Relaxed structures: Ti3In

In Ti3In, one In atom in 6 was replaced by Si, Nb or Ta. All runs used one cell of 24 atoms, in which the atoms and the lattice relaxed.

Ti3In (P63/mmc), relaxed in OFR2 (VASP):
{"group": "P6_3/mmc", "cell": {"a": 5.859, "c": 4.747}, "sites": [["In", "2c", "1/3", "2/3", 0.25], ["Ti", "6h", 0.1653, 0.3306, 0.75]]}

Si substituting for In in Ti3In (P63/mmc), 1 in 6, relaxed in r2SCAN (our DFT code):
{"group": "R32", "cell": {"a": 10.128, "c": 14.208}, "sites": [["In", "6c", 0, 0, 0.3344], ["In", "9e", 0, 0.3316, 0.5], ["Si", "3a", 0, 0, 0], ["Ti", "9d", 0, 0.5024, 0], ["Ti", "9e", 0, 0.8272, 0.5], ["Ti", "18f", 0.0005, 0.8385, 0.8378], ["Ti", "18f", 0.0098, 0.5056, 0.6658]]}

Si substituting for In in Ti3In (P63/mmc), 1 in 6, relaxed in PBEsol (our DFT code):
{"group": "R32", "cell": {"a": 10.025, "c": 14.102}, "sites": [["In", "6c", 0, 0, 0.3347], ["In", "9e", 0, 0.3315, 0.5], ["Si", "3a", 0, 0, 0], ["Ti", "9d", 0, 0.5034, 0], ["Ti", "9e", 0, 0.8259, 0.5], ["Ti", "18f", 0.0006, 0.8383, 0.8378], ["Ti", "18f", 0.0102, 0.5063, 0.6658]]}

Si substituting for In in Ti3In (P63/mmc), 1 in 6, relaxed in r2SCAN+SOC (our DFT code):
{"group": "R32", "cell": {"a": 10.127, "c": 14.21}, "sites": [["In", "6c", 0, 0, 0.1657], ["In", "9d", 0, 0.3317, 0], ["Si", "3b", 0, 0, 0.5], ["Ti", "9d", 0, 0.8273, 0], ["Ti", "9e", 0, 0.5021, 0.5], ["Ti", "18f", 0.0005, 0.8384, 0.3378], ["Ti", "18f", 0.0098, 0.5055, 0.1658]]}

Si substituting for In in Ti3In (P63/mmc), 1 in 6, relaxed in OFR2 (VASP):
{"group": "R32", "cell": {"a": 10.064, "c": 14.142}, "sites": [["In", "6c", 0, 0, 0.1659], ["In", "9d", 0, 0.3317, 0], ["Si", "3b", 0, 0, 0.5], ["Ti", "9d", 0, 0.8275, 0], ["Ti", "9e", 0, 0.5024, 0.5], ["Ti", "18f", 0.0006, 0.838, 0.3376], ["Ti", "18f", 0.0095, 0.5055, 0.1658]]}

Si substituting for In in Ti3In (P63/mmc), 1 in 6, relaxed in HSE06 (our DFT code):
{"group": "R32", "cell": {"a": 10.104, "c": 14.164}, "sites": [["In", "6c", 0, 0, 0.1659], ["In", "9d", 0, 0.3316, 0], ["Si", "3b", 0, 0, 0.5], ["Ti", "9d", 0, 0.8289, 0], ["Ti", "9e", 0, 0.5011, 0.5], ["Ti", "18f", 0.0006, 0.8389, 0.3377], ["Ti", "18f", 0.0093, 0.5045, 0.1658]]}

Nb substituting for In in Ti3In (P63/mmc), 1 in 6, relaxed in r2SCAN (our DFT code):
{"group": "R32", "cell": {"a": 10.211, "c": 14.331}, "sites": [["In", "6c", 0, 0, 0.3348], ["In", "9e", 0, 0.332, 0.5], ["Nb", "3a", 0, 0, 0], ["Ti", "9d", 0, 0.5014, 0], ["Ti", "9e", 0, 0.8301, 0.5], ["Ti", "18f", 0.0004, 0.8347, 0.1645], ["Ti", "18f", 0.0048, 0.5041, 0.6661]]}

Nb substituting for In in Ti3In (P63/mmc), 1 in 6, relaxed in PBEsol (our DFT code):
{"group": "R32", "cell": {"a": 10.102, "c": 14.206}, "sites": [["In", "6c", 0, 0, 0.1651], ["In", "9d", 0, 0.3321, 0], ["Nb", "3b", 0, 0, 0.5], ["Ti", "9d", 0, 0.8293, 0], ["Ti", "9e", 0, 0.5024, 0.5], ["Ti", "18f", 0.0001, 0.8342, 0.6649], ["Ti", "18f", 0.0052, 0.5048, 0.1662]]}

Nb substituting for In in Ti3In (P63/mmc), 1 in 6, relaxed in r2SCAN+SOC (our DFT code):
{"group": "R32", "cell": {"a": 10.212, "c": 14.321}, "sites": [["In", "6c", 0, 0, 0.3346], ["In", "9e", 0, 0.3321, 0.5], ["Nb", "3a", 0, 0, 0], ["Ti", "9d", 0, 0.5013, 0], ["Ti", "9e", 0, 0.8301, 0.5], ["Ti", "18f", 0.0004, 0.8347, 0.1644], ["Ti", "18f", 0.0047, 0.504, 0.6661]]}

Nb substituting for In in Ti3In (P63/mmc), 1 in 6, relaxed in OFR2 (VASP):
{"group": "R32", "cell": {"a": 10.14, "c": 14.255}, "sites": [["In", "6c", 0, 0, 0.1653], ["In", "9d", 0, 0.3319, 0], ["Nb", "3b", 0, 0, 0.5], ["Ti", "9d", 0, 0.83, 0], ["Ti", "9e", 0, 0.5018, 0.5], ["Ti", "18f", 0.0003, 0.8344, 0.6646], ["Ti", "18f", 0.0046, 0.5039, 0.1661]]}

Nb substituting for In in Ti3In (P63/mmc), 1 in 6, relaxed in HSE06 (our DFT code):
{"group": "R32", "cell": {"a": 10.19, "c": 14.286}, "sites": [["In", "6c", 0, 0, 0.3344], ["In", "9e", 0, 0.3315, 0.5], ["Nb", "3a", 0, 0, 0], ["Ti", "9d", 0, 0.5006, 0], ["Ti", "9e", 0, 0.8309, 0.5], ["Ti", "18f", 0.0002, 0.835, 0.1638], ["Ti", "18f", 0.0045, 0.5029, 0.6661]]}

Ta substituting for In in Ti3In (P63/mmc), 1 in 6, relaxed in r2SCAN (our DFT code):
{"group": "R32", "cell": {"a": 10.212, "c": 14.325}, "sites": [["In", "6c", 0, 0, 0.3347], ["In", "9e", 0, 0.3317, 0.5], ["Ta", "3a", 0, 0, 0], ["Ti", "9d", 0, 0.5016, 0], ["Ti", "9e", 0, 0.8298, 0.5], ["Ti", "18f", 0.0004, 0.8351, 0.164], ["Ti", "18f", 0.0056, 0.5044, 0.666]]}

Ta substituting for In in Ti3In (P63/mmc), 1 in 6, relaxed in PBEsol (our DFT code):
{"group": "R32", "cell": {"a": 10.103, "c": 14.202}, "sites": [["In", "6c", 0, 0, 0.1651], ["In", "9d", 0, 0.3318, 0], ["Ta", "3b", 0, 0, 0.5], ["Ti", "9d", 0, 0.8291, 0], ["Ti", "9e", 0, 0.5027, 0.5], ["Ti", "18f", 0.0002, 0.8346, 0.6643], ["Ti", "18f", 0.0056, 0.5049, 0.1661]]}

Ta substituting for In in Ti3In (P63/mmc), 1 in 6, relaxed in r2SCAN+SOC (our DFT code):
{"group": "R32", "cell": {"a": 10.211, "c": 14.314}, "sites": [["In", "6c", 0, 0, 0.3346], ["In", "9e", 0, 0.3318, 0.5], ["Ta", "3a", 0, 0, 0], ["Ti", "9d", 0, 0.5016, 0], ["Ti", "9e", 0, 0.8299, 0.5], ["Ti", "18f", 0.0004, 0.8352, 0.1639], ["Ti", "18f", 0.0056, 0.5043, 0.666]]}

Ta substituting for In in Ti3In (P63/mmc), 1 in 6, relaxed in OFR2 (VASP):
{"group": "R32", "cell": {"a": 10.142, "c": 14.246}, "sites": [["In", "6c", 0, 0, 0.1654], ["In", "9d", 0, 0.3317, 0], ["Ta", "3b", 0, 0, 0.5], ["Ti", "9d", 0, 0.8298, 0], ["Ti", "9e", 0, 0.5021, 0.5], ["Ti", "18f", 0.0003, 0.8347, 0.6641], ["Ti", "18f", 0.0052, 0.5041, 0.166]]}

Ta substituting for In in Ti3In (P63/mmc), 1 in 6, relaxed in HSE06 (our DFT code):
{"group": "R32", "cell": {"a": 10.192, "c": 14.281}, "sites": [["In", "6c", 0, 0, 0.1656], ["In", "9d", 0, 0.3314, 0], ["Ta", "3b", 0, 0, 0.5], ["Ti", "9d", 0, 0.8309, 0], ["Ti", "9e", 0, 0.5006, 0.5], ["Ti", "18f", 0.0002, 0.8352, 0.6636], ["Ti", "18f", 0.0052, 0.5033, 0.1661]]}
